Computed properties of TaNb3C4 (Imm2)

TaNb3C4 was built from TaNb3N4 (Imm2; itself made from NbN by substitution) by replacing N by C.

We optimised the atoms and lattice with plane-wave r2SCAN in VASP, keeping the symmetry. For comparison we relaxed it with PBEsol (VASP) and the machine-learned potential MACE-MPA-0.

Computing times, on virtual CPUs of a shared server
Method | k-points | One run
r2SCAN (VASP) | 13×13×13 | not given
r2SCAN (GPAW) | 13×13×13 | 42 min on 8 CPUs
PBEsol (VASP) | 13×13×13 | not given
MACE-MPA-0 | n/a | under 1 s on 1 CPU
One run is the wall time to compute the 8-atom cell from scratch, at fixed geometry with those k-points, plus any analysis of its bands, orbitals and charges, which differs between methods.

The density of states is a broadened average over interpolated bands, and can be 20% or more from the value at the Fermi level itself. The formation energy's elemental references include diamond-cubic C.

The crystal is orthorhombic (Imm2). Its primitive cell in POSCAR format:
TaNb3C4
1.0
-3.055 0 0
0 0 -5.2968
1.5275 -5.7278 -2.6484
C Nb Ta
4 3 1
Direct
0.6249 0.0401 0.2497
0.1243 0.5436 0.2486
0.8757 0.7922 0.7514
0.3751 0.2898 0.7503
0 0.3326 0
0.2499 0.0837 0.4999
0.7501 0.5836 0.5001
0.5 0.8343 0

Property | r2SCAN | PBEsol | MACE-MPA-0
Formation energy (eV/atom) | −0.269 | −0.221 | −0.212
Volume per atom (Å³) | 11.59 | 11.34 | 11.76
Bulk modulus (GPa) | n/a | n/a | 322
Density of states at E_F (states/eV per atom) | 0.79 | 0.81 | n/a

It has no band gap in r2SCAN, and the states at the Fermi level are mainly Nb d.

A sample of this composition has been made, with a cell that fits Fm-3m (Demirskyi et al., 2022).

At 0 K, MACE-MPA-0 finds no imaginary vibration in a supercell of 32 atoms.